Relaxed structures from a DFT study of Sb on Sc's site in Sc2O3 (Ia-3)

They can include metastable forms and reference structures, such as a clean host or a free molecule. Learned potentials proposed many of the starting structures, and made any amorphous part.

A periodic cell (O96SbSc63, charge +1, atomic moments summing to 0.8 μB), relaxed in r2SCAN:
160
Lattice="-9.8336 -9.8336 0 -9.8336 0 -9.8336 0 -9.8336 -9.8336" pbc="T T T"
O -11.237 -11.122 -18.718
O -13.814 -13.359 -18.382
O -16.04 -15.686 -18.273
Sc -12.647 -14.751 -17.205
Sc -11.967 -9.829 -17.167
Sc -14.754 -12.294 -16.858
Sc -9.816 -7.359 -16.838
O -16.041 -13.81 -16.145
O -13.464 -10.77 -16.139
O -8.542 -8.897 -16.15
O -15.687 -18.272 -16.04
O -13.811 -16.145 -16.04
O -10.777 -11.23 -16.043
O -18.273 -16.04 -15.687
O -13.359 -13.461 -15.689
O -11.226 -8.542 -15.699
Sc -12.294 -16.858 -14.754
Sc -14.751 -14.751 -14.751
Sc -17.205 -12.646 -14.752
Sc -12.294 -11.947 -14.742
Sc -9.831 -9.838 -14.747
Sc -7.372 -7.727 -14.743
O -13.359 -18.381 -13.814
O -16.145 -16.04 -13.811
O -11.227 -13.461 -13.811
O -8.44 -11.123 -13.811
O -13.354 -8.543 -13.815
O -10.77 -16.139 -13.465
O -15.688 -13.359 -13.461
O -13.812 -11.227 -13.463
O -8.896 -8.443 -13.466
O -10.772 -6.31 -13.464
O -13.461 -15.688 -13.36
O -18.382 -13.814 -13.359
O -8.543 -13.815 -13.354
O -11.121 -10.772 -13.358
O -6.204 -8.894 -13.356
Sc -14.751 -17.205 -12.646
Sc -9.831 -12.291 -12.64
Sc -16.858 -14.753 -12.295
Sc -11.947 -14.741 -12.294
Sc -12.64 -9.831 -12.292
Sc -7.724 -9.834 -12.289
Sc -2.831 -9.848 -12.312
Sc -11.939 -4.922 -12.294
Sc -9.829 -17.167 -11.968
Sc -14.741 -12.294 -11.947
Sc -4.923 -12.294 -11.939
Sc -9.831 -7.376 -11.942
O -11.122 -18.717 -11.236
O -8.542 -15.699 -11.226
O -13.462 -13.811 -11.227
O -16.043 -10.777 -11.231
O -6.199 -10.77 -11.223
O -11.121 -8.892 -11.227
O -8.542 -5.853 -11.226
O -10.772 -13.357 -11.12
O -18.718 -11.236 -11.123
O -8.892 -11.226 -11.121
O -13.81 -8.44 -11.123
O -3.971 -8.44 -11.123
O -5.851 -6.309 -11.124
O -10.77 -3.514 -11.124
O -11.231 -16.043 -10.777
O -16.139 -13.464 -10.77
O -6.311 -13.463 -10.772
O -13.357 -11.121 -10.772
O -3.515 -11.124 -10.771
O -8.438 -8.543 -10.773
O -11.222 -6.2 -10.771
Sc -7.359 -16.837 -9.817
Sc -9.839 -14.746 -9.831
Sc -12.292 -12.64 -9.83
Sc -17.167 -11.967 -9.829
Sc -7.376 -11.941 -9.831
Sc -14.747 -9.83 -9.839
Sc -9.832 -9.832 -9.833
Sc -4.918 -9.835 -9.827
Sc -12.289 -7.724 -9.834
Sc -2.498 -7.699 -9.841
Sc -7.373 -7.024 -9.835
Sc -9.827 -4.918 -9.836
Sc -4.916 -4.916 -9.833
Sc -12.311 -2.832 -9.848
O -8.443 -13.465 -8.896
O -11.227 -11.12 -8.892
O -16.15 -8.541 -8.897
O -6.306 -8.544 -8.893
O -13.356 -6.204 -8.895
O -3.526 -6.201 -8.896
O -8.436 -3.617 -8.886
O -0.927 -8.447 -8.557
O -8.897 -16.15 -8.542
O -13.815 -13.354 -8.543
O -15.7 -11.225 -8.542
O -5.854 -11.225 -8.543
O -10.772 -8.438 -8.543
O -8.893 -6.307 -8.545
O -11.123 -13.81 -8.44
O -8.543 -10.773 -8.439
O -13.466 -8.896 -8.442
O -3.618 -8.886 -8.436
O -6.203 -5.853 -8.438
O -11.124 -3.972 -8.44
O -8.558 -0.928 -8.448
Sc -9.834 -12.289 -7.724
Sc -14.743 -7.372 -7.727
Sc -4.923 -7.371 -7.719
Sc -9.841 -2.498 -7.699
Sc -7.728 -14.743 -7.373
Sc -16.838 -9.815 -7.358
Sc -11.942 -9.831 -7.376
Sc -7.025 -9.834 -7.373
Sc -7.719 -4.923 -7.372
Sc -2.808 -4.911 -7.372
Sc -9.835 -7.373 -7.024
Sc -4.917 -2.46 -7.021
O -13.463 -10.772 -6.311
O -8.544 -8.893 -6.306
O -11.123 -5.851 -6.311
O -1.284 -5.855 -6.311
O -6.206 -3.977 -6.306
O -8.895 -13.356 -6.204
O -10.77 -11.222 -6.2
O -5.853 -8.437 -6.203
O -3.978 -6.306 -6.206
O -8.896 -3.526 -6.201
O -6.31 -11.123 -5.851
O -11.225 -8.542 -5.853
O -8.438 -6.203 -5.854
O -3.522 -3.625 -5.856
O -6.311 -1.283 -5.855
Sc -12.294 -11.939 -4.923
Sc -9.835 -9.827 -4.918
Sc -4.916 -9.833 -4.916
Sc -7.371 -7.719 -4.923
Sc -2.461 -7.02 -4.917
Sc -9.833 -4.915 -4.916
Sc -4.915 -4.915 -4.915
Sc 0 -4.917 -4.918
Sc -7.372 -2.807 -4.911
Sc -4.918 0.001 -4.918
O -8.439 -11.123 -3.972
O -6.305 -6.205 -3.977
O -1.394 -3.628 -3.982
O -8.886 -8.436 -3.618
O -5.855 -3.521 -3.625
O -3.982 -1.394 -3.629
O -11.124 -10.77 -3.515
O -6.2 -8.896 -3.526
O -3.625 -5.856 -3.522
Sc -9.848 -12.311 -2.832
Sc -4.91 -7.372 -2.807
Sc -7.698 -9.84 -2.499
Sc -7.019 -4.916 -2.461
O -3.628 -3.982 -1.394
O -5.854 -6.31 -1.284
O -8.447 -8.557 -0.927
Sc -4.917 -4.917 0
Sb -0.007 -0.007 -0.007

A periodic cell (O48SbSc31, charge +2), relaxed in HSE06:
80
Lattice="0 0 -9.8336 0 9.8336 0 9.8336 0 0" pbc="T T T"
Sc 2.483 2.833 -9.796
O 8.517 8.588 -9.005
O 3.547 1.3 -8.895
O 6.313 3.628 -8.897
O 1.385 6.241 -8.887
O 9.001 1.317 -8.59
O 5.855 6.315 -8.554
O 0.94 3.548 -8.534
O 3.937 8.447 -8.542
O 1.243 9.001 -8.521
O 6.24 0.949 -8.45
O 3.626 3.981 -8.442
O 8.539 5.896 -8.449
Sc 4.926 2.472 -7.718
Sc 9.832 7.324 -7.71
Sc 2.832 0.039 -7.352
Sc 2.117 4.928 -7.364
Sc 7.021 4.929 -7.37
Sc 7.708 0.001 -7.328
Sc 0.039 2.484 -7.002
Sc 4.902 7.366 -7.024
O 1.3 0.94 -6.288
O 8.551 3.977 -6.318
O 3.621 5.864 -6.3
O 6.204 8.894 -6.317
O 3.98 1.393 -6.209
O 5.863 3.535 -6.214
O 0.937 6.314 -6.207
O 8.882 8.446 -6.244
O 8.445 1.294 -5.899
O 1.393 3.627 -5.855
O 6.297 6.211 -5.866
O 3.517 8.552 -5.859
Sc 4.916 -0.001 -4.919
Sc 9.833 -0.001 -4.919
Sc 2.47 2.117 -4.909
Sc 7.366 2.811 -4.932
Sc 4.915 4.917 -4.919
Sc 9.832 4.917 -4.919
Sc 2.466 7.022 -4.906
Sc 7.36 7.716 -4.93
O 6.314 1.282 -3.98
O 3.534 3.622 -3.973
O 8.438 6.206 -3.984
O 1.386 8.539 -3.939
O 0.948 1.387 -3.595
O 8.894 3.519 -3.631
O 3.969 6.298 -3.624
O 5.851 8.439 -3.63
O 8.531 8.893 -3.55
O 3.628 0.939 -3.523
O 6.21 3.969 -3.538
O 1.281 5.856 -3.52
Sc 4.928 2.467 -2.813
Sc 9.792 7.349 -2.837
Sc 2.124 0 -2.512
Sc 2.811 4.903 -2.47
Sc 7.715 4.905 -2.474
Sc 6.997 9.793 -2.487
Sc 0 2.508 -2.126
Sc 4.905 7.362 -2.12
O 1.293 3.937 -1.389
O 6.205 5.851 -1.397
O 3.591 8.883 -1.39
O 8.587 0.83 -1.32
O 5.895 1.387 -1.296
O 3.976 3.518 -1.283
O 8.892 6.285 -1.304
O 0.83 8.517 -1.247
O 8.445 3.592 -0.953
O 3.518 6.204 -0.942
O 6.285 8.532 -0.943
O 1.316 1.245 -0.834
Sc 4.915 -0.001 -0.003
Sb 9.832 0.002 -0.002
Sc 7.325 2.124 -0.003
Sc 4.916 4.917 -0.002
Sc 9.832 4.915 -0.002
Sc 7.347 6.998 -0.043
Sc 2.508 7.709 -0.002

A periodic cell (O48SbSc31, charge +1, net moment 1 μB), relaxed in HSE06:
80
Lattice="0 0 -9.8336 0 9.8336 0 9.8336 0 0" pbc="T T T"
Sc 2.48 2.823 -9.825
O 3.531 1.288 -8.9
O 6.304 3.625 -8.902
O 1.391 6.207 -8.891
O 8.433 8.534 -8.885
O 8.903 1.38 -8.561
O 5.856 6.298 -8.551
O 6.216 0.944 -8.453
O 0.944 3.522 -8.548
O 3.628 3.972 -8.452
O 8.542 5.854 -8.451
O 3.972 8.439 -8.546
O 1.283 8.893 -8.455
Sc 4.92 2.457 -7.729
Sc 9.826 7.328 -7.705
Sc 2.832 0.01 -7.364
Sc 2.115 4.911 -7.378
Sc 7.022 4.913 -7.376
Sc 7.701 0 -7.34
Sc 0.019 2.471 -7.012
Sc 4.916 7.363 -7.027
O 1.296 0.935 -6.313
O 8.547 3.972 -6.313
O 3.627 5.852 -6.311
O 6.206 8.888 -6.309
O 3.98 1.383 -6.216
O 5.86 3.524 -6.217
O 0.942 6.296 -6.21
O 8.889 8.439 -6.214
O 8.448 1.289 -5.872
O 1.392 3.619 -5.863
O 6.307 6.203 -5.866
O 3.531 8.538 -5.863
Sc 2.466 2.106 -4.924
Sc 7.372 2.808 -4.928
Sc 0.003 4.91 -4.925
Sc 4.92 4.911 -4.924
Sc 2.468 7.013 -4.922
Sc 7.373 7.715 -4.922
Sc 0.003 9.828 -4.923
Sc 4.919 9.828 -4.925
O 6.306 1.284 -3.988
O 3.533 3.619 -3.984
O 8.447 6.201 -3.987
O 1.393 8.534 -3.981
O 0.952 1.383 -3.628
O 8.897 3.526 -3.638
O 3.979 6.298 -3.632
O 5.857 8.439 -3.634
O 3.634 0.933 -3.54
O 6.212 3.97 -3.538
O 1.293 5.847 -3.538
O 8.543 8.887 -3.532
Sc 4.922 2.459 -2.822
Sc 9.823 7.349 -2.839
Sc 2.817 4.907 -2.472
Sc 7.724 4.913 -2.471
Sc 2.139 9.818 -2.508
Sc 7.005 9.814 -2.487
Sc 0.009 2.495 -2.143
Sc 4.922 7.365 -2.12
O 8.542 0.951 -1.411
O 1.298 3.963 -1.396
O 6.21 5.849 -1.397
O 3.63 8.881 -1.396
O 5.863 1.385 -1.301
O 3.981 3.523 -1.297
O 8.895 6.303 -1.301
O 0.959 8.424 -1.302
O 8.447 3.622 -0.955
O 1.389 1.274 -0.942
O 3.535 6.197 -0.947
O 6.312 8.535 -0.948
Sc 7.337 2.13 -0.018
Sc 0.002 4.912 -0.008
Sc 4.919 4.91 -0.008
Sc 7.357 6.996 -0.021
Sc 2.504 7.692 -0.001
Sc 4.921 9.827 -0.008
Sb 9.83 9.821 -0.014

A periodic cell (O48SbSc31), relaxed in HSE06:
80
Lattice="0 0 -9.8336 0 9.8336 0 9.8336 0 0" pbc="T T T"
Sc 7.362 7 -9.813
Sc 4.943 9.826 -9.829
O 3.522 1.28 -8.898
O 6.297 3.623 -8.902
O 1.396 6.209 -8.872
O 8.263 8.418 -8.652
O 8.906 1.346 -8.605
O 0.945 3.512 -8.556
O 3.618 3.959 -8.463
O 5.843 6.276 -8.54
O 3.983 8.447 -8.531
O 1.241 8.895 -8.486
O 6.218 0.964 -8.447
O 8.552 5.801 -8.446
Sc 4.915 2.45 -7.733
Sc 9.787 7.341 -7.684
Sc 2.109 4.906 -7.386
Sc 7.021 4.904 -7.377
Sc 2.808 9.832 -7.382
Sc 7.686 9.829 -7.328
Sc 0.006 2.453 -7.036
Sc 4.928 7.367 -7.021
O 1.289 0.938 -6.322
O 8.542 3.96 -6.312
O 3.63 5.847 -6.312
O 6.201 8.89 -6.281
O 3.968 1.375 -6.224
O 5.856 3.523 -6.212
O 0.942 6.288 -6.213
O 8.912 8.444 -6.138
O 8.455 1.305 -5.862
O 1.381 3.611 -5.876
O 6.315 6.205 -5.858
O 3.532 8.533 -5.875
Sc 0.001 0.006 -4.901
Sc 2.458 2.102 -4.928
Sc 7.377 2.813 -4.915
Sc 0.001 4.912 -4.933
Sc 4.925 4.917 -4.919
Sc 2.466 7.013 -4.932
Sc 7.387 7.723 -4.898
Sc 4.91 9.827 -4.924
O 6.284 1.295 -4.003
O 3.532 3.622 -3.987
O 8.456 6.205 -3.982
O 1.399 8.545 -4.035
O 0.972 1.388 -3.626
O 8.898 3.554 -3.642
O 1.306 5.833 -3.561
O 3.985 6.306 -3.63
O 5.862 8.448 -3.632
O 3.631 0.934 -3.546
O 6.215 3.979 -3.529
O 8.558 8.893 -3.491
Sc 4.915 2.458 -2.824
Sc 0.032 7.351 -2.836
Sc 7.008 0.022 -2.485
Sc 2.821 4.919 -2.467
Sc 7.734 4.939 -2.456
Sc 2.159 9.78 -2.493
Sc 0.005 2.507 -2.158
Sc 4.948 7.378 -2.112
O 8.426 1.183 -1.579
O 1.313 3.975 -1.388
O 6.214 5.854 -1.387
O 1.195 8.251 -1.42
O 3.706 8.904 -1.392
O 5.81 1.39 -1.292
O 3.97 3.523 -1.302
O 8.903 6.346 -1.286
O 1.354 1.231 -0.939
O 8.453 3.696 -0.931
O 3.563 6.193 -0.946
O 6.354 8.549 -0.942
Sc 7.35 2.152 -0.055
Sb 9.751 9.744 -0.091
Sc 2.46 2.798 -0.005
Sc 0.014 4.934 -0.009
Sc 4.92 4.901 -0.01
Sc 2.515 7.677 -0.006

A periodic cell (O48SbSc31, charge +2), relaxed in DD-RSH-CAM:
80
Lattice="0 0 -9.8336 0 9.8336 0 9.8336 0 0" pbc="T T T"
Sc 2.482 2.833 -9.793
O 8.531 8.591 -9.013
O 3.554 1.304 -8.893
O 6.308 3.623 -8.897
O 1.38 6.247 -8.885
O 9.008 1.302 -8.593
O 5.858 6.31 -8.552
O 6.245 0.951 -8.455
O 0.942 3.555 -8.531
O 8.536 5.901 -8.455
O 3.932 8.453 -8.539
O 1.24 9.008 -8.535
O 3.623 3.979 -8.446
Sc 4.927 2.473 -7.716
Sc 9.831 7.326 -7.712
Sc 2.831 0.041 -7.353
Sc 2.118 4.929 -7.363
Sc 7.022 4.929 -7.371
Sc 7.709 0.002 -7.329
Sc 0.041 2.483 -7.003
Sc 4.902 7.367 -7.026
O 1.303 0.942 -6.282
O 8.549 3.974 -6.313
O 3.618 5.867 -6.295
O 6.208 8.893 -6.313
O 3.978 1.388 -6.212
O 5.866 3.541 -6.216
O 0.938 6.309 -6.211
O 8.88 8.451 -6.249
O 8.451 1.296 -5.903
O 1.388 3.625 -5.857
O 6.292 6.213 -5.87
O 3.522 8.55 -5.862
Sc 4.916 -0.001 -4.919
Sc 9.833 -0.001 -4.919
Sc 2.471 2.119 -4.908
Sc 7.366 2.81 -4.932
Sc 4.916 4.917 -4.919
Sc 9.832 4.917 -4.919
Sc 2.465 7.024 -4.907
Sc 7.359 7.714 -4.931
O 6.309 1.284 -3.977
O 3.54 3.619 -3.97
O 8.443 6.209 -3.982
O 1.38 8.537 -3.934
O 0.95 1.382 -3.589
O 8.893 3.523 -3.626
O 3.965 6.292 -3.622
O 5.853 8.444 -3.627
O 8.527 8.891 -3.557
O 3.624 0.94 -3.527
O 6.212 3.966 -3.543
O 1.283 5.859 -3.525
Sc 4.928 2.466 -2.812
Sc 9.79 7.35 -2.836
Sc 2.123 -0.001 -2.51
Sc 2.809 4.903 -2.469
Sc 7.713 4.904 -2.475
Sc 6.997 9.791 -2.486
Sc 0.001 2.507 -2.125
Sc 4.904 7.361 -2.121
O 1.296 3.933 -1.383
O 6.208 5.853 -1.392
O 3.585 8.882 -1.385
O 8.59 0.823 -1.306
O 5.9 1.381 -1.298
O 3.973 3.523 -1.285
O 8.89 6.278 -1.307
O 0.823 8.532 -1.244
O 8.45 3.586 -0.955
O 3.522 6.208 -0.943
O 6.278 8.528 -0.945
O 1.302 1.242 -0.827
Sc 4.915 -0.001 -0.004
Sb 9.833 0.002 -0.002
Sc 7.326 2.123 -0.004
Sc 4.916 4.917 -0.002
Sc 9.832 4.915 -0.002
Sc 7.348 6.999 -0.045
Sc 2.507 7.71 -0.001

A periodic cell (O48SbSc31, charge +1, net moment 1 μB), relaxed in DD-RSH-CAM:
80
Lattice="0 0 -9.8336 0 9.8336 0 9.8336 0 0" pbc="T T T"
Sc 2.479 2.822 -9.824
O 3.537 1.291 -8.898
O 6.299 3.621 -8.901
O 1.387 6.212 -8.889
O 8.441 8.533 -8.884
O 8.907 1.368 -8.563
O 6.221 0.946 -8.458
O 0.946 3.528 -8.545
O 3.625 3.97 -8.457
O 8.54 5.858 -8.456
O 5.858 6.292 -8.549
O 3.968 8.445 -8.544
O 1.28 8.898 -8.468
Sc 4.92 2.458 -7.728
Sc 9.826 7.329 -7.705
Sc 2.83 0.011 -7.365
Sc 2.116 4.912 -7.377
Sc 7.023 4.913 -7.377
Sc 7.701 -0.001 -7.341
Sc 0.02 2.471 -7.014
Sc 4.916 7.363 -7.028
O 1.299 0.937 -6.307
O 8.545 3.969 -6.308
O 3.624 5.854 -6.306
O 6.209 8.886 -6.304
O 3.978 1.378 -6.219
O 5.863 3.53 -6.22
O 0.943 6.291 -6.214
O 8.888 8.444 -6.217
O 8.454 1.291 -5.877
O 1.387 3.616 -5.866
O 6.301 6.206 -5.868
O 3.536 8.536 -5.866
Sc 2.467 2.107 -4.923
Sc 7.372 2.807 -4.928
Sc 0.003 4.91 -4.925
Sc 4.92 4.911 -4.924
Sc 2.468 7.015 -4.922
Sc 7.373 7.714 -4.923
Sc 0.003 9.828 -4.923
Sc 4.919 9.828 -4.925
O 6.301 1.286 -3.986
O 3.538 3.616 -3.981
O 8.453 6.204 -3.984
O 1.388 8.532 -3.977
O 0.954 1.378 -3.623
O 8.895 3.531 -3.635
O 3.976 6.292 -3.629
O 5.86 8.444 -3.631
O 3.63 0.935 -3.545
O 6.215 3.967 -3.543
O 1.295 5.85 -3.543
O 8.54 8.885 -3.538
Sc 4.922 2.459 -2.82
Sc 9.823 7.349 -2.838
Sc 2.815 4.907 -2.472
Sc 7.722 4.912 -2.471
Sc 2.139 9.818 -2.506
Sc 7.006 9.814 -2.486
Sc 0.008 2.494 -2.143
Sc 4.921 7.364 -2.121
O 8.542 0.951 -1.403
O 1.3 3.959 -1.39
O 6.212 5.851 -1.392
O 3.627 8.879 -1.391
O 5.867 1.379 -1.303
O 3.978 3.527 -1.299
O 8.893 6.297 -1.304
O 0.96 8.432 -1.303
O 8.452 3.619 -0.956
O 6.306 8.532 -0.95
O 1.377 1.272 -0.937
O 3.54 6.2 -0.949
Sc 7.338 2.131 -0.017
Sc 0.002 4.913 -0.008
Sc 4.919 4.91 -0.008
Sc 7.358 6.997 -0.021
Sc 2.503 7.693 -0.003
Sc 4.921 9.827 -0.008
Sb 9.828 9.819 -0.016

A periodic cell (O48SbSc31), relaxed in DD-RSH-CAM:
80
Lattice="0 0 -9.8336 0 9.8336 0 9.8336 0 0" pbc="T T T"
Sc 2.461 2.803 -9.83
Sc 7.361 7.002 -9.814
Sc 4.944 9.827 -9.832
O 3.531 1.287 -8.897
O 6.291 3.621 -8.903
O 1.391 6.218 -8.869
O 8.92 1.325 -8.611
O 8.256 8.402 -8.633
O 6.227 0.967 -8.452
O 0.947 3.522 -8.548
O 3.615 3.96 -8.465
O 5.843 6.273 -8.537
O 3.975 8.454 -8.528
O 1.234 8.91 -8.509
O 8.55 5.803 -8.449
Sc 4.919 2.452 -7.735
Sc 9.787 7.341 -7.682
Sc 2.812 0.004 -7.384
Sc 2.109 4.91 -7.383
Sc 7.019 4.904 -7.379
Sc 7.684 9.82 -7.326
Sc 0.014 2.453 -7.032
Sc 4.925 7.368 -7.021
O 1.296 0.939 -6.313
O 8.539 3.96 -6.31
O 3.627 5.85 -6.307
O 6.203 8.886 -6.275
O 3.969 1.371 -6.228
O 5.858 3.529 -6.216
O 0.941 6.282 -6.214
O 8.913 8.447 -6.137
O 8.462 1.308 -5.87
O 1.379 3.607 -5.875
O 6.309 6.209 -5.861
O 3.534 8.531 -5.876
Sc 0.002 0.004 -4.901
Sc 2.46 2.1 -4.925
Sc 7.377 2.814 -4.919
Sc 0.001 4.91 -4.933
Sc 4.924 4.916 -4.919
Sc 2.465 7.01 -4.932
Sc 7.387 7.724 -4.895
Sc 4.911 9.825 -4.925
O 6.281 1.298 -4.001
O 3.537 3.619 -3.985
O 8.46 6.207 -3.982
O 1.395 8.541 -4.034
O 3.63 0.933 -3.553
O 0.975 1.383 -3.617
O 8.895 3.559 -3.64
O 1.306 5.834 -3.563
O 3.984 6.301 -3.626
O 5.863 8.451 -3.627
O 6.217 3.975 -3.535
O 8.554 8.895 -3.498
Sc 4.912 2.457 -2.825
Sc 0.03 7.353 -2.833
Sc 7.01 0.021 -2.483
Sc 2.823 4.917 -2.467
Sc 7.733 4.94 -2.457
Sc 2.162 9.776 -2.496
Sc 9.829 2.508 -2.159
Sc 4.948 7.379 -2.11
O 8.41 1.201 -1.586
O 1.316 3.966 -1.383
O 6.216 5.854 -1.384
O 1.214 8.244 -1.437
O 3.707 8.906 -1.388
O 5.812 1.387 -1.294
O 3.968 3.526 -1.304
O 8.903 6.337 -1.29
O 1.336 1.225 -0.926
O 8.455 3.698 -0.931
O 3.569 6.195 -0.949
O 6.346 8.546 -0.941
Sc 7.349 2.153 -0.059
Sb 9.756 9.752 -0.086
Sc 0.013 4.934 -0.008
Sc 4.919 4.903 -0.009
Sc 2.518 7.675 -0.015
